Cubic Cs3RhF6 from first principles

Cs3RhF6 was modelled from Cs3RhF6 (C2/m) by relaxing it anew from a structure of space group Fm-3m.

HSE06: hybrid DFT (VASP), gave the structure
r2SCAN: meta-GGA DFT (VASP), relaxed for itself
PET-MAD-S 1.6: machine-learned potential, relaxed for itself

Computing times, on virtual CPUs of a shared Intel Xeon server
Method | k-points | One run
HSE06 (VASP) | 3×3×3 | not given
r2SCAN (VASP) | 5×5×5 | not given
mBJ (VASP) | 5×5×5 | not given
TM (VASP) | 5×5×5 | not given
DD-RSH-CAM (VASP) | 3×3×3 | not given
PET-MAD-S 1.6 | n/a | under 1 s on 1 CPU
PBEsol+DMFT (w2dynamics) | 6×6×6 | 13 min on 8 CPUs
One run is the wall time to compute the 10-atom cell from scratch, at fixed geometry with those k-points, plus any analysis of its bands, orbitals and charges, which differs between methods. One run of DD-RSH-CAM (VASP) leaves out the run for its permittivity. Semilocal runs correct the energies, forces and stresses of HSE06 (VASP) for a coarse k-mesh, and a single run's time leaves them out. DMFT's k-points and times are for primitive cells, which can have fewer atoms, and one run covers its bands and all the iterations of its loop.

A machine-learned potential finds that this structure, once disturbed, distorts and gains at least 10 meV per atom. The HSE06 k-mesh is coarse, which can put its gap about 0.05 eV off.

The crystal is cubic (Fm-3m). Its primitive cell in POSCAR format:
Cs3RhF6
1.0
0 4.7774 4.7774
4.7774 0 4.7774
4.7774 4.7774 0
F Rh Cs
6 1 3
Direct
0.7074 0.2926 0.2926
0.2926 0.7074 0.7074
0.2926 0.7074 0.2926
0.7074 0.2926 0.7074
0.2926 0.2926 0.7074
0.7074 0.7074 0.2926
0.5 0.5 0.5
0 0 0
0.25 0.25 0.25
0.75 0.75 0.75

Rh has 6 F at 1.98 Å.

Method | Band gap (eV) | Formation energy (eV/atom) | Volume per atom (Å³) | Bulk modulus (GPa)
HSE06 | 4.73 | −2.534 | 21.81 | n/a
r2SCAN | 2.78 | −2.618 | 21.43 | n/a
PET-MAD-S 1.6 | n/a | −2.617 | 21.37 | 36

In HSE06 the gap is nearly direct; the conduction edge is mainly Rh d. The hybrid DD-RSH-CAM in the program VASP disagrees on the band gap, giving 9.01 eV. The Bethe-Salpeter method HSE06+BSE in the program VASP has no result, as its attraction between an electron and a hole came out nearly as large as the gap, or larger. Dynamical mean-field theory (PBEsol+DMFT in w2dynamics; U = 4.5 eV and J = 0.67 eV on Rh d; a static U of 12 eV on F p) describes the paramagnet at 600 K. Such results depend on U and J, and a gap is typically 0.6 eV off. The paramagnet is an insulator, whose states are 87% Rh d just below the gap and 82% just above. It has a gap of about 3.7 eV and no large unscreened d moment.

At 0 K, PET-MAD-S 1.6 finds it unstable, with imaginary vibration at the zone centre (down to 53i cm⁻¹). In HSE06 another structure, of space group C2/m, lies 7 meV/atom lower.